Computed properties of V6W5Mo (Immm)

The starting structure is a calculated one from the Alexandria database (agm006110843).

Method
Structure relaxed by r2SCAN in our DFT code. Also run on that structure: the hybrid HSE06 (our DFT code). Relaxed separately: PBEsol (our DFT code) and the machine-learned potential PET-MAD-S 1.6.

Computing times, on virtual CPUs of a shared Intel Xeon server
Method | k-points | One run
r2SCAN (our DFT code) | 7×7×7 | 3.1 min on 1 CPU
r2SCAN (VASP) | 7×7×7 | not given
PBEsol (our DFT code) | 7×7×7 | 75 s on 1 CPU
r2SCAN+SOC (our DFT code) | 7×7×7 | 2.9 min on 4 CPUs
HSE06 (our DFT code) | 7×7×7 | 2 min on 12 CPUs
PET-MAD-S 1.6 | n/a | under 1 s on 1 CPU
PBEsol+DMFT (w2dynamics) | 8×8×8 | not given
One run is the wall time to compute the 12-atom cell from scratch, at fixed geometry with those k-points, plus any analysis of its bands, orbitals and charges, which differs between methods. DMFT's k-points and times are for primitive cells, which can have fewer atoms, and one run covers its bands and all the iterations of its loop.

HSE06 tends to make a metal's bands too wide and its moments too large, so a GGA is often nearer to measurement. The density of states is a broadened average over interpolated bands, and can be 20% or more from the value at the Fermi level itself.

Structure
{"space_group": "Immm (No. 71)", "abc_angstrom": [4.341, 6.132, 12.97], "angles": [90, 90, 90], "sites": [["V", "4g", 0, 0.2512, 0], ["V", "8l", 0, 0.2494, 0.3338], ["Mo", "2c", 0, 0, 0.5], ["W", "2b", 0.5, 0, 0], ["W", "4i", 0, 0, 0.1663], ["W", "4j", 0, 0.5, 0.1676]]}

Properties
Property | r2SCAN | HSE06 | PBEsol | PET-MAD-S 1.6
Formation energy (eV/atom) | −0.090 | n/a | −0.093 | −0.130
Volume per atom (Å³) | 14.38 | n/a | 14.13 | 14.59
Bulk modulus (GPa) | n/a | n/a | 260 | 204
Density of states within 0.4 eV of E_F (states/eV per atom) | 0.87 | 0.74 | 0.86 | n/a
Highest phonon at Γ (cm⁻¹) | n/a | n/a | 315 | 284

It has no band gap in r2SCAN, and the states at the Fermi level are mainly V d and W d. It has none in HSE06 either. Dynamical mean-field theory (PBEsol+DMFT in w2dynamics; U = 3.2 eV and J = 0.53 eV on Mo d; U = 4.9 eV and J = 0.64 eV on V d) describes the paramagnet at 600 K. Such results depend on U and J. The paramagnet is a Fermi liquid. It has a mass enhancement of 1.1 and no large unscreened d moment.

Stability
At 0 K, PBEsol finds no imaginary vibration at the zone centre.